KCoAlF6 (Imma)

The starting structure is that of KNiAlF6 (Imma), with Ni replaced by Co.

Method
VASP relaxed the atoms and the lattice in PBE+U, with PBE PAW potentials (F, Al, K_sv, Co), a 520 eV cutoff, Gaussian smearing of 0.05 eV, U = 3.32 eV on Co d and 4×4×4 k-points along the computed cell's own vectors. r2SCAN was run once at that geometry, with no U, from the same starting spins. The spins are collinear and spin–orbit coupling is left out, so no moment has an orbital part. An atom's moment is the part within a sphere round it, so the atoms' moments needn't add up to the cell's. In a test, such moments on V to Ni lay typically 0.2 to 0.4 μB from measured ordered moments. In a test, a search of spin orders like the one below ended with antiparallel spins for three in four known antiferromagnets, and with parallel ones for seven in eight ferromagnets.

Computing times, on virtual CPUs of a shared Intel Xeon server
Method | k-points | Work | Runs | Total CPU time
PBE+U (VASP) | 4×4×4 | 1 cell of 18 atoms, relaxed | 5 | 1.9 h
r2SCAN (VASP) | 4×4×4 | 1 cell of 18 atoms, fixed geometry | 1 | 74 min
A total includes any relaxation, mostly from another method's geometry, and further runs for band edges, spin states, other properties or references, whose cells and meshes can differ.

The PBE+U formation energy is against the pure elements, each relaxed by the same method but with no U on Co. It includes the fitted corrections of Wang et al. (2021) that the Materials Project uses: −0.462 eV for each F and −1.638 eV for each Co. In a test on known compounds, such values lay typically 0.05 eV per atom from measured enthalpies, and over 0.18 in one case of ten. It doesn't show whether the crystal is stable against other compounds.

Structure
The crystal is orthorhombic (Imma). Its 18-atom cell in extended XYZ format, in Å:
18
Lattice="-3.5665 3.5841 5.0985 3.5665 -3.5841 5.0985 3.5665 3.5841 -5.0985" pbc="T T T"
F 3.566 1.792 2.978
F 3.566 1.792 -0.914
F 1.54 -0.497 6.399
F 2.026 0.497 1.301
F 5.107 0.497 1.301
F 2.026 3.087 1.301
F 0 1.792 2.12
F 0 1.792 6.013
F 2.026 4.081 -1.301
F 1.54 3.087 3.798
F -1.54 3.087 3.798
F 1.54 0.497 3.798
Al 1.783 1.792 2.549
Al -1.783 1.792 2.549
K 3.566 -1.792 3.723
K 0 5.376 1.375
Co 3.566 0 0
Co 0 0 5.099

Spin moments in μB, in the same order of atoms:
PBE+U: 0.00 0.00 −0.02 0.02 0.02 −0.02 0.00 0.00 −0.02 0.02 0.02 −0.02 0.00 0.00 0.00 0.00 2.80 −2.80
r2SCAN: 0.00 0.00 −0.03 0.03 0.03 −0.03 0.00 0.00 −0.03 0.03 0.03 −0.03 0.00 0.00 0.00 0.00 2.77 −2.77

Results
Property | Method and value
Net spin moment of the 18-atom cell | PBE+U gives 0.00 μB, r2SCAN gives 0.00 μB
Formation energy | PBE+U gives −3.230 eV/atom
Volume | PBE+U gives 14.48 Å³ per atom

In PBE+U the state given has antiparallel spins that cancel, and a gap at the computed k-points. Its spins started with sizes of 4 μB on Co. The crystal was first relaxed from a start with parallel spins, and one other pattern of signs was then tried at that geometry. That lay 2 meV per atom of Co below the first state, so it was relaxed in its turn and is the one given. The first had parallel spins, with a net moment of 6.00 μB for this cell. So small a difference leaves the true order open. The relaxation kept the symmetry of the atoms and their starting spins. Any distortions of under 0.02 Å were then averaged out.